Relaxed structures: HfTi3Si4

In HfTi3Si4, every Hf atom was replaced by Zr or Nb. Each began in the structure of HfTi3Si4, and the atoms and the lattice relaxed within its symmetry.

HfTi3Si4 (Pmmm), unstable to distortion according to a learned potential, relaxed in r2SCAN:
{"group": "Pmmm", "cell": {"a": 3.717, "b": 3.84, "c": 8.47}, "sites": [["Hf", "1a", 0, 0, 0], ["Si", "1f", 0.5, 0.5, 0], ["Si", "1h", 0.5, 0.5, 0.5], ["Si", "2r", 0, 0.5, 0.2595], ["Ti", "1c", 0, 0, 0.5], ["Ti", "2s", 0.5, 0, 0.2615]]}

HfTi3Si4 (Pmmm), unstable to distortion according to a learned potential, relaxed in PBEsol:
{"group": "Pmmm", "cell": {"a": 3.687, "b": 3.823, "c": 8.421}, "sites": [["Hf", "1a", 0, 0, 0], ["Si", "1f", 0.5, 0.5, 0], ["Si", "1h", 0.5, 0.5, 0.5], ["Si", "2r", 0, 0.5, 0.259], ["Ti", "1c", 0, 0, 0.5], ["Ti", "2s", 0.5, 0, 0.2614]]}

ZrTi3Si4 (Pmmm), unstable to distortion according to a learned potential, relaxed in r2SCAN:
{"group": "Pmmm", "cell": {"a": 3.745, "b": 3.854, "c": 8.473}, "sites": [["Si", "1f", 0.5, 0.5, 0], ["Si", "1h", 0.5, 0.5, 0.5], ["Si", "2r", 0, 0.5, 0.2625], ["Ti", "1c", 0, 0, 0.5], ["Ti", "2s", 0.5, 0, 0.264], ["Zr", "1a", 0, 0, 0]]}

ZrTi3Si4 (Pmmm), unstable to distortion according to a learned potential, relaxed in PBEsol:
{"group": "Pmmm", "cell": {"a": 3.711, "b": 3.835, "c": 8.412}, "sites": [["Si", "1f", 0.5, 0.5, 0], ["Si", "1h", 0.5, 0.5, 0.5], ["Si", "2r", 0, 0.5, 0.2611], ["Ti", "1c", 0, 0, 0.5], ["Ti", "2s", 0.5, 0, 0.2634], ["Zr", "1a", 0, 0, 0]]}

NbTi3Si4 (Pmmm), relaxed in r2SCAN:
{"group": "Pmmm", "cell": {"a": 3.58, "b": 3.795, "c": 8.687}, "sites": [["Nb", "1a", 0, 0, 0], ["Si", "1f", 0.5, 0.5, 0], ["Si", "1h", 0.5, 0.5, 0.5], ["Si", "2r", 0, 0.5, 0.259], ["Ti", "1c", 0, 0, 0.5], ["Ti", "2s", 0.5, 0, 0.2526]]}

NbTi3Si4 (Pmmm), relaxed in PBEsol:
{"group": "Pmmm", "cell": {"a": 3.553, "b": 3.787, "c": 8.611}, "sites": [["Nb", "1a", 0, 0, 0], ["Si", "1f", 0.5, 0.5, 0], ["Si", "1h", 0.5, 0.5, 0.5], ["Si", "2r", 0, 0.5, 0.258], ["Ti", "1c", 0, 0, 0.5], ["Ti", "2s", 0.5, 0, 0.2528]]}
